Ca2HgH6 (I4/mmm)

This crystal was derived from Ba2HgH6 (I4/mmm; itself made from Ba2ZnF6 by substitution) by replacing Ba by Ca.

Method
Structure relaxed by r2SCAN in the program VASP. Relaxed separately: PBEsol (GPAW) and the machine-learned potential PET-OMAD-S.

Computing times, on virtual CPUs of a shared Intel Xeon server
Method | k-points | One run
r2SCAN (VASP) | 8×8×8 | not given
PBEsol (GPAW) | 8×8×8 | 2.6 min on 2 CPUs
LAK (VASP) | 8×8×8 | not given
HSE06 (VASP) | 4×4×4 | not given
PET-OMAD-S | n/a | under 1 s on 1 CPU
One run is the wall time to compute the 9-atom cell from scratch, at fixed geometry with those k-points, plus any analysis of its bands, orbitals and charges, which differs between methods.

A machine-learned potential finds that this structure, once disturbed, distorts and gains at least 76 meV per atom. The density of states is a broadened average over interpolated bands, and can be 20% or more from the value at the Fermi level itself.

Properties
Formation energy (eV/atom): r2SCAN gives −0.216, PBEsol gives −0.243, PET-OMAD-S gives −0.256
Volume per atom (Å³): r2SCAN gives 11.38, PBEsol gives 10.96, PET-OMAD-S gives 10.82
Density of states at E_F (states/eV per atom): r2SCAN gives 0.06, PBEsol gives 0.08

It has no band gap in r2SCAN, and the states at the Fermi level are mainly H s, Hg s and Hg d. Local-orbital LDA in the program SIESTA disagrees on the formation energy, giving −0.497 eV/atom.

Stability
At 0 K, PET-OMAD-S finds it unstable against strain.

Structure
data_Ca2HgH6
_symmetry_space_group_name_H-M 'I4/mmm'
_symmetry_Int_Tables_number 139
_cell_length_a 4.03
_cell_length_b 4.03
_cell_length_c 12.613
_cell_angle_alpha 90
_cell_angle_beta 90
_cell_angle_gamma 90
loop_
_atom_site_label
_atom_site_fract_x
_atom_site_fract_y
_atom_site_fract_z
H1 0 0 0.3558
H2 0 0.5 0
H3 0 0.5 0.25
Ca1 0 0 0.1597
Hg1 0 0 0.5